Relaxed structures: TaMnIr2

One point defect at a time was put into TaMnIr2: Mn vacancy; Ta-on-Mn antisite. The perfect cell has 32 atoms. Its lattice was held, and the atoms relaxed.

TaMnIr2 (P4/mmm), spin-polarized, relaxed in PBEsol:
{"group": "P4/mmm", "cell": {"a": 3.87, "c": 3.768}, "sites": [["Ir", "2e", 0, 0.5, 0.5], ["Mn", "1c", 0.5, 0.5, 0], ["Ta", "1a", 0, 0, 0]]}

A neutral Mn vacancy in TaMnIr2 (P4/mmm), 32-atom cell, spin-polarized, relaxed in PBEsol:
{"group": "I4/mmm", "cell": {"a": 7.74, "c": 15.071}, "sites": [["Ir", "16n", 0, 0.2491, 0.1236], ["Ir", "16n", 0, 0.2497, 0.3733], ["Mn", "2a", 0, 0, 0], ["Mn", "4c", 0, 0.5, 0], ["Mn", "4d", 0, 0.5, 0.25], ["Mn", "4e", 0, 0, 0.2504], ["Ta", "8f", 0.25, 0.25, 0.25], ["Ta", "8h", 0.2424, 0.2424, 0.5]]}

A neutral Mn vacancy in TaMnIr2 (P4/mmm), 32-atom cell, spin-polarized, relaxed in r2SCAN (doubtful):
{"group": "I4/mmm", "cell": {"a": 8.102, "c": 14.529}, "sites": [["Ir", "16n", 0, 0.2487, 0.3731], ["Ir", "16n", 0, 0.25, 0.1216], ["Mn", "2a", 0, 0, 0], ["Mn", "4c", 0, 0.5, 0], ["Mn", "4d", 0, 0.5, 0.25], ["Mn", "4e", 0, 0, 0.2465], ["Ta", "8f", 0.25, 0.25, 0.25], ["Ta", "8h", 0.2357, 0.2357, 0.5]]}

A neutral Ta-on-Mn antisite in TaMnIr2 (P4/mmm), 32-atom cell, spin-polarized, relaxed in PBEsol:
{"group": "I4/mmm", "cell": {"a": 7.74, "c": 15.071}, "sites": [["Ir", "16n", 0, 0.2493, 0.1271], ["Ir", "16n", 0, 0.2541, 0.3759], ["Mn", "2a", 0, 0, 0], ["Mn", "4c", 0, 0.5, 0], ["Mn", "4d", 0, 0.5, 0.25], ["Mn", "4e", 0, 0, 0.253], ["Ta", "2b", 0, 0, 0.5], ["Ta", "8f", 0.25, 0.25, 0.25], ["Ta", "8h", 0.2359, 0.2359, 0]]}

A neutral Ta-on-Mn antisite in TaMnIr2 (P4/mmm), 32-atom cell, spin-polarized, relaxed in r2SCAN (doubtful):
{"group": "I4/mmm", "cell": {"a": 8.102, "c": 14.529}, "sites": [["Ir", "16n", 0, 0.2499, 0.1275], ["Ir", "16n", 0, 0.2528, 0.3762], ["Mn", "2a", 0, 0, 0], ["Mn", "4c", 0, 0.5, 0], ["Mn", "4d", 0, 0.5, 0.25], ["Mn", "4e", 0, 0, 0.2517], ["Ta", "2b", 0, 0, 0.5], ["Ta", "8f", 0.25, 0.25, 0.25], ["Ta", "8h", 0.2392, 0.2392, 0]]}
